Magnetic moments of RbCoS2O8 (C2/m)

The starting structure is that of CsCrS2O8 (P321), with Cr replaced by Co, and Cs replaced by Rb.

VASP relaxed the atoms and the lattice in PBE+U, with PBE PAW potentials (O, S, Co, Rb_sv), a 520 eV cutoff, Gaussian smearing of 0.05 eV, U = 3.32 eV on Co d and 5×3×3 k-points along the computed cell's own vectors. r2SCAN was run once at that geometry, with no U, from the same starting spins. The spins are collinear and spin–orbit coupling is left out, so no moment has an orbital part. An atom's moment is the part within a sphere round it, so the atoms' moments needn't add up to the cell's. In a test, such moments on V to Ni lay typically 0.2 to 0.4 μB from measured ordered moments. In a test, a search of spin orders like the one below ended with antiparallel spins for three in four known antiferromagnets, and with parallel ones for seven in eight ferromagnets.

Computing times, on virtual CPUs of a shared server
Method | k-points | Work | Runs | Total CPU time
PBE+U (VASP) | 5×3×3 | 1 cell of 24 atoms, relaxed | 31 | 14 h
r2SCAN (VASP) | 5×3×3 | 1 cell of 24 atoms, fixed geometry | 1 | 1.7 h
A total includes any relaxation, mostly from another method's geometry, and further runs for band edges, spin states, other properties or references, whose cells and meshes can differ.

A machine-learned potential finds that the relaxed structure, once disturbed, distorts and gains about 26 meV per atom or more. The PBE+U formation energy is against the pure elements, each relaxed by the same method but with no U on Co. It includes the fitted corrections of Wang et al. (2021) that the Materials Project uses: −0.687 eV for each O and −1.638 eV for each Co. In a test on known compounds, such values lay typically 0.05 eV per atom from measured enthalpies, and over 0.18 in one case of ten. It doesn't show whether the crystal is stable against other compounds.

Net spin moment of the 24-atom cell: PBE+U gives 0.00 μB, r2SCAN gives 0.00 μB
Formation energy: PBE+U gives −1.849 eV/atom
Volume: PBE+U gives 15.87 Å³ per atom

In PBE+U the state given has antiparallel spins that cancel, and a gap at the computed k-points. Its spins started with sizes of 4 μB on Co. The cell was doubled to hold this order. The crystal was first relaxed from a start with parallel spins, and two other patterns of signs were then tried at that geometry. The lower lay 9 meV per atom of Co below the first state, so it was relaxed in its turn and is the one given. The first had parallel spins, with a net moment of 8.00 μB for this cell. So small a difference leaves the true order open. The same was done from low starting moments on Co, which ended 85 meV per atom higher, with no moment on Co. The relaxation kept the symmetry of the atoms and their starting spins. Any distortions of under 0.02 Å were then averaged out. The crystal started in the space group P321 and ended in C2/m. That change may belong to this one state at 0 K, and need not be seen in a sample.

The crystal is monoclinic (C2/m). Its 24-atom cell in POSCAR format:
RbCoS2O8
1.0
-5.1598 0 0
0 0.0393 -8.3925
0 -8.7934 0.0428
O S Co Rb
16 4 2 2
Direct
0 0.6323 0.6494
0.5 0.3677 0.8506
0 0.8235 0.8542
0.762 0.8798 0.624
0.738 0.1202 0.876
0.238 0.8798 0.624
0.5 0.1765 0.6458
0.262 0.1202 0.876
0.5 0.6323 0.1494
0 0.3677 0.3506
0.5 0.8235 0.3542
0.262 0.8798 0.124
0.238 0.1202 0.376
0.738 0.8798 0.124
0 0.1765 0.1458
0.762 0.1202 0.376
0 0.8037 0.6816
0.5 0.1963 0.8184
0.5 0.8037 0.1816
0 0.1963 0.3184
0 0 0
0.5 0 0.5
0 0.5 0
0.5 0.5 0.5

Spin moments in μB, in the same order of atoms:
PBE+U: 0.00 0.00 0.11 −0.05 0.05 −0.05 −0.11 0.05 0.00 0.00 −0.11 0.05 −0.05 0.05 0.11 −0.05 −0.01 0.01 0.01 −0.01 3.13 −3.13 0.00 0.00
r2SCAN: −0.01 0.01 0.12 −0.06 0.06 −0.06 −0.12 0.06 0.01 −0.01 −0.12 0.06 −0.06 0.06 0.12 −0.06 −0.01 0.01 0.01 −0.01 3.10 −3.10 0.00 0.00